Monoclinic KAgInCl6 from first principles

The starting structure is a calculated one from the Alexandria database (agm005089658).

How was it computed?
Our DFT code relaxed the cell in r2SCAN, with our DFT code's soft PAW datasets, plane waves to 500 eV, Gaussian smearing of 0.1 eV. A copy was also relaxed with PBEsol (our DFT code) and the machine-learned potential PET-OMAD-S.

Computing times, on virtual CPUs of a shared AMD EPYC server
Method | k-points | One run
r2SCAN (our DFT code) | 5×5×4 | 89 s on 1 CPU
r2SCAN (VASP) | 5×5×4 | not given
PBEsol (our DFT code) | 5×5×4 | 57 s on 1 CPU
r2SCAN-L (VASP) | 5×5×4 | not given
r2SCAN+SOC (our DFT code) | 5×5×4 | 76 s on 2 CPUs
TM (VASP) | 5×5×4 | not given
HSE06 (our DFT code) | 5×5×4 | 74 s on 4 CPUs
PET-OMAD-S | n/a | under 1 s on 1 CPU
One run is the wall time to compute the 9-atom cell from scratch, at fixed geometry with those k-points, plus any analysis of its bands, orbitals and charges, which differs between methods.

The density of states is a broadened average over interpolated bands, and can be 20% or more from the value at the Fermi level itself.

Where are the atoms?
data_KAgInCl6
_symmetry_space_group_name_H-M 'C2'
_symmetry_Int_Tables_number 5
_cell_length_a 6.988
_cell_length_b 11.076
_cell_length_c 6.828
_cell_angle_alpha 90
_cell_angle_beta 94.27
_cell_angle_gamma 90
loop_
_atom_site_label
_atom_site_fract_x
_atom_site_fract_y
_atom_site_fract_z
Cl1 0.3781 0.0117 0.2816
Cl2 0.168 0.1976 0.7372
Cl3 0.3069 0.3333 0.3086
K1 0 0.9983 0
Ag1 0 0.6783 0.5
In1 0 0.3342 0.5

What is known of its stability?
At 0 K, PBEsol finds no imaginary vibration at the zone centre, though PET-OMAD-S finds a vibration that is very soft or unstable.

What does the calculation predict?
Property | r2SCAN | PBEsol | PET-OMAD-S
Formation energy (eV/atom) | −1.288 | −1.101 | −1.075
Volume per atom (Å³) | 29.28 | 28.82 | 28.75
Bulk modulus (GPa) | n/a | 15 | 15
Density of states at E_F (states/eV per atom) | 0.60 | 0.60 | n/a
Shear modulus (GPa) | n/a | 6 | 6
Debye temperature from elasticity (K) | n/a | 154 | 149
Highest phonon at Γ (cm⁻¹) | n/a | 283 | 283

It has no band gap in r2SCAN, and the states at the Fermi level are mainly Cl p and Ag d. It has none in HSE06 either.